Crystal record: Ga3Al3Sb2P4 (Cm)

This crystal was built from InAlP2 (Cm; itself made from InP by substitution) by replacing In by Ga, then replacing 33.3% of the P by Sb in an ordered pattern.

We optimised the atoms and lattice with plane-wave PBEsol in VASP, keeping the symmetry. We then ran r2SCAN (VASP) and PBE (GPAW) on the result. For comparison we relaxed it with the machine-learned potential PET-OMAD-S.

Computing times, on virtual CPUs of a shared server
Method | k-points | One run
PBEsol (VASP) | 7×7×3 | not given
PBE (GPAW) | 7×7×3 | 10 min on 2 CPUs
r2SCAN (VASP) | 7×7×3 | not given
PET-OMAD-S | n/a | under 1 s on 1 CPU
One run is the wall time to compute the 12-atom cell from scratch, at fixed geometry with those k-points, plus any analysis of its bands, orbitals and charges, which differs between methods.

The formation energy's elemental references include orthorhombic P.

Band gap (eV): PBEsol gives 0.74, r2SCAN gives 1.08, PBE gives 0.84
Formation energy (eV/atom): PBEsol gives −0.332, PET-OMAD-S gives −0.337
Volume per atom (Å³): PBEsol gives 22.81, PET-OMAD-S gives 22.71
Bulk modulus (GPa): PET-OMAD-S gives 69
Harmonic-mean electron mass (m_e): PBEsol gives 0.379

In PBEsol the gap is direct; the valence edge is mainly Sb p and Ga p; the conduction edge is mainly P s, Ga p and Al p.

At 0 K, PET-OMAD-S finds no imaginary vibration in a supercell of 48 atoms. Its PBEsol energy of mixing from GaAlP2 and GaAlSb2 in the Cm structure is +30 meV/atom.

The crystal is monoclinic (Cm). Its primitive cell in extended XYZ format, in Å:
12
Lattice="6.6472 -2.0064 0.0023 6.6472 2.0064 0.0023 -4.8309 0 10.2594" pbc="T T T"
Al 8.363 0 10.095
Al 10.771 0 4.964
Al 3.825 0 1.685
P 4.808 0 3.84
P 10.904 0 0.445
P 2.394 0 8.965
P 8.483 0 5.582
Sb -1.204 0 7.26
Sb 1.213 0 2.138
Ga 1.391 0 6.822
Ga 7.167 0 3.619
Ga 4.753 0 8.738

Al has 3 P at 2.37 to 2.40 and 1 Sb at 2.65 to 2.66 Å.